Computed properties of RhAsSe3 (C2/m)

This crystal was built from NiAsSe3 (C2/m; itself made from NiPS3 by substitution) by replacing Ni by Rh.

How was it computed?
The geometry is from rev-vdW-DF2 (VASP, 450 eV cutoff) under symmetry constraints.

Computing times, on virtual CPUs of a shared server
Method | k-points | One run
rev-vdW-DF2 (VASP) | 7×7×6 | 2.2 min on 8 CPUs
r2SCAN+rVV10 (VASP) | 7×7×6 | 6.9 min on 12 CPUs
One run is the wall time to compute the 10-atom cell from scratch, at fixed geometry with those k-points, plus any analysis of its bands, orbitals and charges, which differs between methods.

A machine-learned potential finds that this structure, once disturbed, distorts and gains at least 27 meV per atom. The density of states is a broadened average over interpolated bands, and can be 20% or more from the value at the Fermi level itself.

Where are the atoms?
The crystal is monoclinic (C2/m). Its primitive cell in JSON:
{"lattice_angstrom": [[3.2677, -5.6367, 0.0246], [3.2677, 5.6367, 0.0246], [-2.1161, 0.0, 6.1142]], "species": ["Rh", "Rh", "As", "As", "Se", "Se", "Se", "Se", "Se", "Se"], "fractional": [[0.3328, 0.6672, 0.0], [0.6672, 0.3328, 0.0], [0.0652, 0.0652, 0.2037], [0.9348, 0.9348, 0.7963], [0.0766, 0.4691, 0.2399], [0.5309, 0.9234, 0.7601], [0.3171, 0.3171, 0.7594], [0.6829, 0.6829, 0.2406], [0.4691, 0.0766, 0.2399], [0.9234, 0.5309, 0.7601]]}

What does the calculation predict?
Property | rev-vdW-DF2
Formation energy (eV/atom) | −0.274
Volume per atom (Å³) | 22.58
Density of states within 0.4 eV of E_F (states/eV per atom) | 0.18

It has no band gap in rev-vdW-DF2, and the states at the Fermi level are mainly Se p.